Relaxed structures: Ba2CoWO6

In Ba2CoWO6, a fraction x of the Ba atoms was replaced by Ca. Every composition used one cell of 10 atoms with 2 of these sites, and the atoms and the lattice relaxed.

Ba2CoWO6 (Fm-3m), spin-polarized, relaxed in r2SCAN (VASP):
{"group": "Fm-3m", "cell": {"a": 8.089}, "sites": [["Ba", "8c", 0.25, 0.25, 0.25], ["Co", "4a", 0, 0, 0], ["O", "24e", 0, 0, 0.2603], ["W", "4b", 0, 0, 0.5]]}

Ba2CoWO6 (Fm-3m), spin-polarized, relaxed in WC (GPAW):
{"group": "Fm-3m", "cell": {"a": 8.043}, "sites": [["Ba", "8c", 0.25, 0.25, 0.25], ["Co", "4a", 0, 0, 0], ["O", "24e", 0, 0, 0.2594], ["W", "4b", 0, 0, 0.5]]}

BaCaCoWO6 (F-43m), spin-polarized, unstable to distortion according to a learned potential, relaxed in PBEsol (VASP):
{"group": "F-43m", "cell": {"a": 7.895}, "sites": [["Ba", "4c", 0.25, 0.25, 0.25], ["Ca", "4d", 0.25, 0.25, 0.75], ["Co", "4a", 0, 0, 0], ["O", "24f", 0, 0, 0.256], ["W", "4b", 0, 0, 0.5]]}

BaCaCoWO6 (F-43m), spin-polarized, unstable to distortion according to a learned potential, relaxed in WC (GPAW):
{"group": "F-43m", "cell": {"a": 7.911}, "sites": [["Ba", "4c", 0.25, 0.25, 0.25], ["Ca", "4d", 0.25, 0.25, 0.75], ["Co", "4a", 0, 0, 0], ["O", "24f", 0, 0, 0.2569], ["W", "4b", 0, 0, 0.5]]}

Ca2CoWO6 (Fm-3m), spin-polarized, unstable to distortion according to a learned potential, relaxed in WC (GPAW):
{"group": "Fm-3m", "cell": {"a": 7.757}, "sites": [["Ca", "8c", 0.25, 0.25, 0.25], ["Co", "4a", 0, 0, 0], ["O", "24e", 0, 0, 0.2541], ["W", "4b", 0, 0, 0.5]]}
